W3ReS4Se4 (P-6m2)

This crystal was derived from Mo3ReS4Se4 (P-6m2; itself made from MoS2 by substitution) by replacing Mo by W.

We optimised the atoms and lattice with plane-wave PBE+D3(BJ) in GPAW, keeping the symmetry.

Computing times, on virtual CPUs of a shared server
Method | k-points | One run
PBE+D3(BJ) (GPAW) | 12×12×2 | 5.3 min on 8 CPUs
One run is the wall time to compute the 12-atom cell from scratch, at fixed geometry with those k-points, plus any analysis of its bands, orbitals and charges, which differs between methods.

A machine-learned potential finds that this structure, once disturbed, distorts and gains at least 18 meV per atom. The density of states is a broadened average over interpolated bands, and can be 20% or more from the value at the Fermi level itself. The formation energy's elemental references include the S8 molecule. The spins were started parallel, and another order may lie lower.

The crystal is hexagonal (P-6m2). Its primitive cell in POSCAR format:
W3ReS4Se4
1.0
-1.617 2.8007 0
-1.617 -2.8007 0
0 0 24.6478
S Se W Re
4 4 3 1
Direct
0.6667 0.3333 0.189
0.3333 0.6667 0.5604
0.6667 0.3333 0.811
0.3333 0.6667 0.4396
0.3333 0.6667 0.069
0.6667 0.3333 0.3208
0.3333 0.6667 0.931
0.6667 0.3333 0.6792
0.6667 0.3333 0
0.3333 0.6667 0.2514
0.3333 0.6667 0.7486
0.6667 0.3333 0.5

Formation energy (eV/atom): PBE+D3(BJ) gives −0.612
Spin moment per atom (μB): PBE+D3(BJ) gives 0.04
Volume per atom (Å³): PBE+D3(BJ) gives 18.60
Density of states within 0.4 eV of E_F (states/eV per atom): PBE+D3(BJ) gives 0.23

It has no band gap in PBE+D3(BJ), and the states at the Fermi level are mainly Re d.